Cu5Ag4 (I4/mmm)

Cu5Ag4 was built from Pd5Ag4 (I4/mmm) by replacing Pd by Pt, then replacing Pt by Cu.

How was it computed?
The geometry is from r2SCAN (VASP, 500 eV cutoff) under symmetry constraints. Values from PBEsol (Quantum ESPRESSO) and the machine-learned potential MACE-MPA-0 follow a separate relaxation.

Computing times, on virtual CPUs of a shared Intel Xeon server
Method | k-points | One run
r2SCAN (VASP) | 9×9×9 | not given
r2SCAN (GPAW) | 9×9×9 | 6 min on 8 CPUs
PBEsol (Quantum ESPRESSO) | 9×9×9 | not given
MACE-MPA-0 | n/a | under 1 s on 1 CPU
One run is the wall time to compute the 9-atom cell from scratch, at fixed geometry with those k-points, plus any analysis of its bands, orbitals and charges, which differs between methods.

The density of states is a broadened average over interpolated bands, and can be 20% or more from the value at the Fermi level itself.

Where are the atoms?
The crystal is tetragonal (I4/mmm). Its primitive cell in POSCAR format:
Cu5Ag4
1.0
-4.0525 4.0525 1.9348
4.0525 -4.0525 1.9348
4.0525 4.0525 -1.9348
Cu Ag
5 4
Direct
0 0 0
0.3413 0.3413 0.6827
0.6587 0.6587 0.3173
0.3413 0.6587 0
0.6587 0.3413 0
0 0.3203 0.3203
0 0.6797 0.6797
0.3203 0 0.3203
0.6797 0 0.6797

What is known of its stability?
At 0 K, MACE-MPA-0 finds no imaginary vibration in a supercell of 72 atoms. In r2SCAN it is unstable against its elements.

What does the calculation predict?
Method | Formation energy (eV/atom) | Volume per atom (Å³) | Bulk modulus (GPa) | Density of states within 0.4 eV of E_F (states/eV per atom)
r2SCAN | 0.102 | 14.12 | n/a | 0.27
PBEsol | 0.089 | 13.73 | n/a | 0.28
MACE-MPA-0 | 0.091 | 14.75 | 104 | n/a

It has no band gap in r2SCAN.